Relaxed structures: Pd2AuBi

The outermost plane of Au on both faces of a (110) film of Pd2AuBi was replaced by Cu, Ag or Pt. The film has 16 atoms in its cell. They relaxed, at the in-plane lattice that an earlier step gave it.

A (110) film of Pd2AuBi, about 9 Å thick, relaxed in PBEsol:
16
Lattice="4.6449 0 0 0 6.5689 0 0 0 19.97" pbc="T T F"
Bi 2.322 0 6.237
Au 2.322 3.284 6.526
Pd 0 1.545 6.753
Pd 0 5.023 6.753
Pd 2.322 1.497 8.655
Pd 2.322 5.071 8.655
Bi 0 3.284 8.882
Au 0 0 9.067
Au 2.322 3.284 10.903
Bi 2.322 0 11.088
Pd 0 1.787 11.315
Pd 0 4.782 11.315
Pd 2.322 1.739 13.217
Pd 2.322 4.83 13.217
Au 0 0 13.444
Bi 0 3.284 13.733

A (110) film of Pd2AuBi, about 9 Å thick, relaxed in r2SCAN:
16
Lattice="4.6449 0 0 0 6.5689 0 0 0 19.97" pbc="T T F"
Bi 2.322 0 6.165
Au 2.322 3.284 6.425
Pd 0 1.55 6.703
Pd 0 5.019 6.703
Pd 2.322 1.509 8.598
Pd 2.322 5.06 8.598
Bi 0 3.284 8.885
Au 0 0 9.068
Au 2.322 3.284 10.902
Bi 2.322 0 11.085
Pd 0 1.776 11.372
Pd 0 4.793 11.372
Pd 2.322 1.734 13.267
Pd 2.322 4.834 13.267
Au 0 0 13.545
Bi 0 3.284 13.805

A (110) film of Pd2AuBi, about 9 Å thick, with Cu for the outermost Au, relaxed in PBEsol:
16
Lattice="4.6449 0 0 0 6.5689 0 0 0 20.4938" pbc="T T F"
Bi 2.322 0 6.528
Pd 0 1.552 7.04
Cu 2.322 3.284 7.006
Pd 0 5.017 7.04
Pd 2.322 1.517 8.883
Pd 2.322 5.052 8.883
Bi 0 3.284 9.137
Au 0 0 9.352
Au 2.322 3.284 11.141
Bi 2.322 0 11.357
Pd 0 1.768 11.611
Pd 0 4.801 11.611
Cu 0 0 13.488
Pd 2.322 1.733 13.454
Pd 2.322 4.836 13.454
Bi 0 3.284 13.966

A (110) film of Pd2AuBi, about 9 Å thick, with Cu for the outermost Au, relaxed in r2SCAN:
16
Lattice="4.6449 0 0 0 6.5689 0 0 0 20.4938" pbc="T T F"
Bi 2.322 0 6.466
Cu 2.322 3.284 6.923
Pd 0 1.581 6.981
Pd 0 4.988 6.981
Pd 2.322 1.534 8.829
Pd 2.322 5.035 8.829
Bi 0 3.284 9.128
Au 0 0 9.336
Au 2.322 3.284 11.157
Bi 2.322 0 11.365
Pd 0 1.751 11.665
Pd 0 4.818 11.665
Pd 2.322 1.704 13.513
Pd 2.322 4.865 13.513
Cu 0 0 13.571
Bi 0 3.284 14.028

A (110) film of Pd2AuBi, about 9 Å thick, with Ag for the outermost Au, relaxed in PBEsol:
16
Lattice="4.6449 0 0 0 6.5689 0 0 0 20.4938" pbc="T T F"
Bi 2.322 0 6.498
Ag 2.322 3.284 6.745
Pd 0 1.491 7.041
Pd 0 5.078 7.041
Pd 2.322 1.502 8.891
Pd 2.322 5.067 8.891
Bi 0 3.284 9.118
Au 0 0 9.383
Au 2.322 3.284 11.111
Bi 2.322 0 11.375
Pd 0 1.783 11.603
Pd 0 4.786 11.603
Pd 2.322 1.793 13.453
Pd 2.322 4.776 13.453
Ag 0 0 13.749
Bi 0 3.284 13.996

A (110) film of Pd2AuBi, about 9 Å thick, with Ag for the outermost Au, relaxed in r2SCAN:
16
Lattice="4.6449 0 0 0 6.5689 0 0 0 20.4938" pbc="T T F"
Bi 2.322 0 6.429
Ag 2.322 3.284 6.637
Pd 0 1.496 6.991
Pd 0 5.073 6.991
Pd 2.322 1.516 8.835
Pd 2.322 5.053 8.835
Bi 0 3.284 9.106
Au 0 0 9.384
Au 2.322 3.284 11.109
Bi 2.322 0 11.388
Pd 0 1.768 11.659
Pd 0 4.801 11.659
Pd 2.322 1.788 13.503
Pd 2.322 4.781 13.503
Ag 0 0 13.857
Bi 0 3.284 14.065

A (110) film of Pd2AuBi, about 9 Å thick, with Pt for the outermost Au, relaxed in PBEsol:
16
Lattice="4.6449 0 0 0 6.5689 0 0 0 20.4938" pbc="T T F"
Bi 2.322 0 6.611
Pd 0 1.574 6.934
Pd 0 4.995 6.934
Pt 2.322 3.284 7.003
Bi 0 3.284 9.03
Pd 2.322 1.48 9.05
Pd 2.322 5.089 9.05
Au 0 0 9.231
Au 2.322 3.284 11.263
Pd 0 1.804 11.444
Pd 0 4.764 11.444
Bi 2.322 0 11.464
Pt 0 0 13.491
Pd 2.322 1.71 13.56
Pd 2.322 4.858 13.56
Bi 0 3.284 13.883

A (110) film of Pd2AuBi, about 9 Å thick, with Pt for the outermost Au, relaxed in r2SCAN:
16
Lattice="4.6449 0 0 0 6.5689 0 0 0 20.4938" pbc="T T F"
Bi 2.322 0 6.556
Pd 0 1.584 6.866
Pt 2.322 3.284 6.939
Pd 0 4.985 6.866
Pd 2.322 1.49 9.027
Bi 0 3.284 9.004
Pd 2.322 5.079 9.027
Au 0 0 9.206
Au 2.322 3.284 11.287
Bi 2.322 0 11.49
Pd 0 1.795 11.467
Pd 0 4.774 11.467
Pt 0 0 13.554
Pd 2.322 1.701 13.628
Pd 2.322 4.868 13.628
Bi 0 3.284 13.938
